Crystal record: Pt3NiS8 (R-3m)

This crystal was modelled from Pt3NiSe8 (C2/m) by replacing Se by S.

How was it computed?
We optimised the atoms and lattice with plane-wave r2SCAN+D3(BJ) in VASP, keeping the symmetry. We then ran the hybrid HSE06+D3(BJ) (VASP) and the hybrid HSEsol (VASP) on the result. For comparison we relaxed it with rev-vdW-DF2 (VASP).

Computing times, on virtual CPUs of a shared AMD EPYC server
Method | k-points | One run
r2SCAN+D3(BJ) (VASP) | 6×6×6 | not given
r2SCAN+D3(BJ) (GPAW) | 6×6×6 | 4.9 min on 8 CPUs
rev-vdW-DF2 (VASP) | 6×6×6 | not given
OFR2 (VASP) | 6×6×6 | not given
HSEsol (VASP) | 3×3×3 | not given
HSE06+D3(BJ) (VASP) | 3×3×3 | not given
PBEsol+DMFT (w2dynamics) | 6×6×6 | not given
One run is the wall time to compute the 12-atom cell from scratch, at fixed geometry with those k-points, plus any analysis of its bands, orbitals and charges, which differs between methods. DMFT's k-points and times are for primitive cells, which can have fewer atoms, and one run covers its bands and all the iterations of its loop.

The properties listed below are for a state with no moment on Ni. Spin-orbit coupling is left out of the properties listed below, though the crystal holds Pt. The formation energy's elemental references include the S8 molecule. HSEsol is HSE06's screened hybrid on PBEsol in place of PBE.

Where are the atoms?
The crystal is trigonal (R-3m). Its primitive cell in fractional coordinates:
a, b, c = 6.953, 6.953, 6.78 Å; α, β, γ = 120.85°, 120.85°, 60°
Ni 0 0 0
S 0.2344 0.2344 0.2221
S 0.7656 0.7656 0.7779
S 0.2563 0.2563 0.7688
S 0.7437 0.7437 0.2312
S 0.7656 0.2467 0.7779
S 0.2344 0.7533 0.2221
S 0.7533 0.2344 0.2221
S 0.2467 0.7656 0.7779
Pt 0.5 0.5 0
Pt 0 0.5 0
Pt 0.5 0 0

What does the calculation predict?
Property | r2SCAN+D3(BJ) | HSE06+D3(BJ) | rev-vdW-DF2 | HSEsol
Band gap (eV) | 0.27 | 0.71 | 0.08 | 0.63
Formation energy (eV/atom) | −0.457 | n/a | −0.429 | n/a
Volume per atom (Å³) | 19.06 | n/a | 19.22 | n/a

The tight-binding model GFN1-xTB has no result, as it relaxes the crystal to another structure. Dynamical mean-field theory (PBEsol+DMFT in w2dynamics; U = 8.5 eV and J = 0.93 eV on Ni d; a static U of 3 eV on S p) describes the paramagnet at 600 K. Such results depend on U and J, and some true Mott insulators stay metals. The paramagnet is a semimetal, or has a gap too narrow to survive at this temperature. It has no large unscreened d moment.